Crystal record: Rb2AcYSe4 (P2/m)

The starting structure is a calculated one from the Alexandria database (agm004815515).

How was it computed?
Our DFT code relaxed the cell in r2SCAN, with our DFT code's soft PAW datasets, plane waves to 590 eV, Gaussian smearing of 0.02 eV. That geometry also served for the hybrid HSE06 (our DFT code) and AM05+SOC (VASP). A copy was also relaxed with PBEsol (our DFT code).

Computing times, on virtual CPUs of a shared AMD EPYC server
Method | k-points | One run
r2SCAN (our DFT code) | 4×6×3 | 80 s on 1 CPU
PBEsol (our DFT code) | 4×6×3 | 70 s on 1 CPU
AM05+SOC (VASP) | 4×6×3 | not given
r2SCAN (our DFT code, second run) | 4×6×3 | 55 s on 1 CPU
rMGGAC (VASP) | 4×6×3 | not given
HSE06 (our DFT code) | 2×3×2 | 53 s on 2 CPUs
TPSSh (VASP) | 2×3×2 | not given
One run is the wall time to compute the 8-atom cell from scratch, at fixed geometry with those k-points, plus any analysis of its bands, orbitals and charges, which differs between methods.

Where are the atoms?
data_Rb2AcYSe4
_symmetry_space_group_name_H-M 'P2/m'
_symmetry_Int_Tables_number 10
_cell_length_a 7.663
_cell_length_b 4.417
_cell_length_c 8.369
_cell_angle_alpha 90
_cell_angle_beta 107.67
_cell_angle_gamma 90
loop_
_atom_site_label
_atom_site_fract_x
_atom_site_fract_y
_atom_site_fract_z
Se1 0.2168 0 0.6982
Se2 0.2465 0.5 0.2945
Rb1 0 0 0
Rb2 0.5 0.5 0
Y1 0 0.5 0.5
Ac1 0.5 0 0.5

Rb has 6 Se at 3.42 to 3.57 Å; Ac has 6 Se at 3.10 to 3.11 Å; Y has 6 Se at 2.92 to 2.95 Å.

What does the calculation predict?
Property | Method and value
Band gap (eV) | r2SCAN gives 2.55, HSE06 gives 2.98, PBEsol gives 2.01, AM05+SOC gives 1.97
Formation energy (eV/atom) | r2SCAN gives −2.052, PBEsol gives −1.748
Volume per atom (Å³) | r2SCAN gives 33.74, PBEsol gives 32.49
Mean static permittivity | r2SCAN gives 11.7, PBEsol gives 12.9
Bulk modulus (GPa) | PBEsol gives 35
Harmonic-mean hole mass (m_e) | r2SCAN gives 0.57, PBEsol gives 0.50
Long-wavelength refractive index | r2SCAN gives 2.16, PBEsol gives 2.31

In r2SCAN the gap is nearly direct; the valence edge is mainly Se p; the conduction edge is mainly Y d and Ac d.

What is known of its stability?
At 0 K, r2SCAN finds no imaginary vibration at the zone centre.